Relaxed structures: Zn

In pure Zn, a fraction x of the Zn atoms was replaced by Cd. Every composition used one cell of 4 atoms, and the atoms and the lattice relaxed.

Zn3Cd (Imm2), unstable to distortion according to a learned potential, relaxed in PBEsol (VASP):
{"group": "Imm2", "cell": {"a": 2.723, "b": 10.061, "c": 4.709}, "sites": [["Cd", "2b", 0, 0.5, 0.677], ["Zn", "2a", 0, 0, 0.6736], ["Zn", "4d", 0, 0.2588, 0.3247]]}

ZnCd (C2/m), relaxed in PBEsol (VASP):
{"group": "C2/m", "cell": {"a": 11.61, "b": 2.797, "c": 4.769, "beta": 111.44}, "sites": [["Cd", "4i", 0.1077, 0.5, 0.3077], ["Zn", "4i", 0.1494, 0, 0.8369]]}

ZnCd3 (Immm), relaxed in PBEsol (VASP):
{"group": "Immm", "cell": {"a": 2.877, "b": 4.63, "c": 12.255}, "sites": [["Cd", "2b", 0, 0.5, 0.5], ["Cd", "4i", 0, 0, 0.2977], ["Zn", "2d", 0, 0.5, 0]]}

Cd (Cmcm), relaxed in PBEsol (VASP):
{"group": "Cmcm", "cell": {"a": 2.953, "b": 5.132, "c": 5.543}, "sites": [["Cd", "4c", 0, 0.3329, 0.75]]}
